Relaxed structures: NbNi2Si2

In NbNi2Si2, one Ni atom in 10 was replaced by Al, Co or Cu. All runs used one cell of 25 atoms, in which the atoms and the lattice relaxed.

NbNi2Si2 (I4/mmm), relaxed in HISS:
{"group": "I4/mmm", "cell": {"a": 3.569, "c": 9.795}, "sites": [["Nb", "2a", 0, 0, 0], ["Ni", "4d", 0, 0.5, 0.25], ["Si", "4e", 0, 0, 0.3828]]}

NbNi2Si2 (I4/mmm), relaxed in HSE06:
{"group": "I4/mmm", "cell": {"a": 3.581, "c": 9.867}, "sites": [["Nb", "2a", 0, 0, 0], ["Ni", "4d", 0, 0.5, 0.25], ["Si", "4e", 0, 0, 0.3832]]}

Al substituting for Ni in NbNi2Si2 (I4/mmm), 1 in 10, relaxed in r2SCAN:
{"group": "I-4", "cell": {"a": 8.001, "c": 10.104}, "sites": [["Al", "2c", 0, 0.5, 0.25], ["Nb", "2a", 0, 0, 0], ["Nb", "8g", 0.0966, 0.3039, 0.4975], ["Ni", "2d", 0, 0.5, 0.75], ["Ni", "8g", 0.0971, 0.7903, 0.2522], ["Ni", "8g", 0.0972, 0.8028, 0.7493], ["Si", "4e", 0, 0, 0.3854], ["Si", "8g", 0.1026, 0.2996, 0.8792], ["Si", "8g", 0.1067, 0.2855, 0.1059]]}

Al substituting for Ni in NbNi2Si2 (I4/mmm), 1 in 10, relaxed in PBEsol:
{"group": "I-4", "cell": {"a": 7.97, "c": 10.102}, "sites": [["Al", "2c", 0, 0.5, 0.25], ["Nb", "2a", 0, 0, 0], ["Nb", "8g", 0.0966, 0.304, 0.4978], ["Ni", "2d", 0, 0.5, 0.75], ["Ni", "8g", 0.0971, 0.7906, 0.2523], ["Ni", "8g", 0.0974, 0.8028, 0.7491], ["Si", "4e", 0, 0, 0.3858], ["Si", "8g", 0.1025, 0.2995, 0.8796], ["Si", "8g", 0.1067, 0.2853, 0.1056]]}

Al substituting for Ni in NbNi2Si2 (I4/mmm), 1 in 10, relaxed in r2SCAN+rVV10:
{"group": "I-4", "cell": {"a": 7.983, "c": 10.086}, "sites": [["Al", "2c", 0, 0.5, 0.25], ["Nb", "2a", 0, 0, 0], ["Nb", "8g", 0.0967, 0.3037, 0.4976], ["Ni", "2d", 0, 0.5, 0.75], ["Ni", "8g", 0.0971, 0.7904, 0.2522], ["Ni", "8g", 0.0973, 0.8027, 0.7492], ["Si", "4e", 0, 0, 0.3855], ["Si", "8g", 0.1024, 0.2996, 0.8793], ["Si", "8g", 0.1066, 0.2855, 0.1059]]}

Al substituting for Ni in NbNi2Si2 (I4/mmm), 1 in 10, relaxed in HISS:
{"group": "I-4", "cell": {"a": 7.952, "c": 9.999}, "sites": [["Al", "2c", 0, 0.5, 0.25], ["Nb", "2a", 0, 0, 0], ["Nb", "8g", 0.0965, 0.3032, 0.4988], ["Ni", "2d", 0, 0.5, 0.75], ["Ni", "8g", 0.0964, 0.8032, 0.7499], ["Ni", "8g", 0.0966, 0.7883, 0.2524], ["Si", "4e", 0, 0, 0.3846], ["Si", "8g", 0.1033, 0.2998, 0.8778], ["Si", "8g", 0.1068, 0.2846, 0.1056]]}

Al substituting for Ni in NbNi2Si2 (I4/mmm), 1 in 10, relaxed in HSE06:
{"group": "I-4", "cell": {"a": 7.984, "c": 10.066}, "sites": [["Al", "2c", 0, 0.5, 0.25], ["Nb", "2a", 0, 0, 0], ["Nb", "8g", 0.0967, 0.3034, 0.4985], ["Ni", "2d", 0, 0.5, 0.75], ["Ni", "8g", 0.0964, 0.8031, 0.7497], ["Ni", "8g", 0.0968, 0.7887, 0.2525], ["Si", "4e", 0, 0, 0.385], ["Si", "8g", 0.1033, 0.2998, 0.8783], ["Si", "8g", 0.1067, 0.2846, 0.1055]]}

Co substituting for Ni in NbNi2Si2 (I4/mmm), 1 in 10, spin-polarized, relaxed in r2SCAN:
{"group": "I-4", "cell": {"a": 8.017, "c": 9.929}, "sites": [["Co", "2c", 0, 0.5, 0.25], ["Nb", "2a", 0, 0, 0], ["Nb", "8g", 0.0992, 0.3008, 0.4971], ["Ni", "2d", 0, 0.5, 0.75], ["Ni", "8g", 0.0991, 0.8006, 0.7502], ["Ni", "8g", 0.1011, 0.8003, 0.25], ["Si", "4e", 0, 0, 0.3843], ["Si", "8g", 0.0999, 0.2992, 0.1165], ["Si", "8g", 0.1, 0.3011, 0.8844]]}

Co substituting for Ni in NbNi2Si2 (I4/mmm), 1 in 10, spin-polarized, relaxed in PBEsol:
{"group": "I-4", "cell": {"a": 7.99, "c": 9.905}, "sites": [["Co", "2c", 0, 0.5, 0.25], ["Nb", "2a", 0, 0, 0], ["Nb", "8g", 0.0991, 0.3003, 0.4973], ["Ni", "2d", 0, 0.5, 0.75], ["Ni", "8g", 0.0985, 0.7998, 0.7504], ["Ni", "8g", 0.1004, 0.7998, 0.2495], ["Si", "4e", 0, 0, 0.3842], ["Si", "8g", 0.0997, 0.3004, 0.117], ["Si", "8g", 0.1001, 0.3009, 0.8851]]}

Co substituting for Ni in NbNi2Si2 (I4/mmm), 1 in 10, spin-polarized, relaxed in r2SCAN+rVV10:
{"group": "I-4", "cell": {"a": 7.998, "c": 9.913}, "sites": [["Co", "2c", 0, 0.5, 0.25], ["Nb", "2a", 0, 0, 0], ["Nb", "8g", 0.0993, 0.3008, 0.4971], ["Ni", "2d", 0, 0.5, 0.75], ["Ni", "8g", 0.0991, 0.8005, 0.7502], ["Ni", "8g", 0.1011, 0.8003, 0.25], ["Si", "4e", 0, 0, 0.3844], ["Si", "8g", 0.0999, 0.2992, 0.1165], ["Si", "8g", 0.0999, 0.3011, 0.8845]]}

Co substituting for Ni in NbNi2Si2 (I4/mmm), 1 in 10, spin-polarized, relaxed in HISS:
{"group": "I-4", "cell": {"a": 7.987, "c": 9.812}, "sites": [["Co", "2c", 0, 0.5, 0.25], ["Nb", "2a", 0, 0, 0], ["Nb", "8g", 0.0988, 0.3012, 0.4975], ["Ni", "2d", 0, 0.5, 0.75], ["Ni", "8g", 0.0993, 0.8008, 0.7495], ["Ni", "8g", 0.101, 0.8002, 0.2506], ["Si", "4e", 0, 0, 0.3834], ["Si", "8g", 0.0999, 0.3005, 0.8821], ["Si", "8g", 0.1015, 0.2959, 0.1158]]}

Co substituting for Ni in NbNi2Si2 (I4/mmm), 1 in 10, spin-polarized, relaxed in HSE06 (doubtful):
{"group": "I-4", "cell": {"a": 8.002, "c": 9.902}, "sites": [["Co", "2c", 0, 0.5, 0.25], ["Nb", "2a", 0, 0, 0], ["Nb", "8g", 0.0989, 0.3014, 0.4972], ["Ni", "2d", 0, 0.5, 0.75], ["Ni", "8g", 0.0996, 0.8013, 0.7497], ["Ni", "8g", 0.1016, 0.8005, 0.2505], ["Si", "4e", 0, 0, 0.3842], ["Si", "8g", 0.0998, 0.301, 0.8832], ["Si", "8g", 0.1006, 0.2972, 0.1158]]}

Cu substituting for Ni in NbNi2Si2 (I4/mmm), 1 in 10, relaxed in r2SCAN:
{"group": "I-4", "cell": {"a": 8.015, "c": 9.975}, "sites": [["Cu", "2c", 0, 0.5, 0.25], ["Nb", "2a", 0, 0, 0], ["Nb", "8g", 0.0995, 0.301, 0.5002], ["Ni", "2d", 0, 0.5, 0.75], ["Ni", "8g", 0.0995, 0.7978, 0.2513], ["Ni", "8g", 0.0997, 0.801, 0.7494], ["Si", "4e", 0, 0, 0.3845], ["Si", "8g", 0.1006, 0.2996, 0.8821], ["Si", "8g", 0.1018, 0.295, 0.1126]]}

Cu substituting for Ni in NbNi2Si2 (I4/mmm), 1 in 10, relaxed in PBEsol:
{"group": "I-4", "cell": {"a": 7.986, "c": 9.968}, "sites": [["Cu", "2c", 0, 0.5, 0.25], ["Nb", "2a", 0, 0, 0], ["Nb", "8g", 0.0995, 0.301, 0.5002], ["Ni", "2d", 0, 0.5, 0.75], ["Ni", "8g", 0.0995, 0.7978, 0.2513], ["Ni", "8g", 0.0997, 0.801, 0.7494], ["Si", "4e", 0, 0, 0.3848], ["Si", "8g", 0.1006, 0.2995, 0.8825], ["Si", "8g", 0.1017, 0.2951, 0.1124]]}

Cu substituting for Ni in NbNi2Si2 (I4/mmm), 1 in 10, relaxed in r2SCAN+rVV10:
{"group": "I-4", "cell": {"a": 7.996, "c": 9.959}, "sites": [["Cu", "2c", 0, 0.5, 0.25], ["Nb", "2a", 0, 0, 0], ["Nb", "8g", 0.0994, 0.301, 0.5002], ["Ni", "2d", 0, 0.5, 0.75], ["Ni", "8g", 0.0995, 0.7978, 0.2512], ["Ni", "8g", 0.0997, 0.801, 0.7494], ["Si", "4e", 0, 0, 0.3845], ["Si", "8g", 0.1006, 0.2995, 0.8822], ["Si", "8g", 0.1018, 0.295, 0.1126]]}

Cu substituting for Ni in NbNi2Si2 (I4/mmm), 1 in 10, relaxed in HISS:
{"group": "I-4", "cell": {"a": 7.979, "c": 9.852}, "sites": [["Cu", "2c", 0, 0.5, 0.25], ["Nb", "2a", 0, 0, 0], ["Nb", "8g", 0.0992, 0.3009, 0.5004], ["Ni", "2d", 0, 0.5, 0.75], ["Ni", "8g", 0.0991, 0.7969, 0.2513], ["Ni", "8g", 0.0992, 0.801, 0.7493], ["Si", "4e", 0, 0, 0.3834], ["Si", "8g", 0.1007, 0.2994, 0.8806], ["Si", "8g", 0.1025, 0.2937, 0.1129]]}

Cu substituting for Ni in NbNi2Si2 (I4/mmm), 1 in 10, relaxed in HSE06:
{"group": "I-4", "cell": {"a": 8.006, "c": 9.927}, "sites": [["Cu", "2c", 0, 0.5, 0.25], ["Nb", "2a", 0, 0, 0], ["Nb", "8g", 0.0992, 0.301, 0.5003], ["Ni", "2d", 0, 0.5, 0.75], ["Ni", "8g", 0.0992, 0.7971, 0.2514], ["Ni", "8g", 0.0993, 0.801, 0.7493], ["Si", "4e", 0, 0, 0.3838], ["Si", "8g", 0.1007, 0.2995, 0.8811], ["Si", "8g", 0.1024, 0.2938, 0.1126]]}
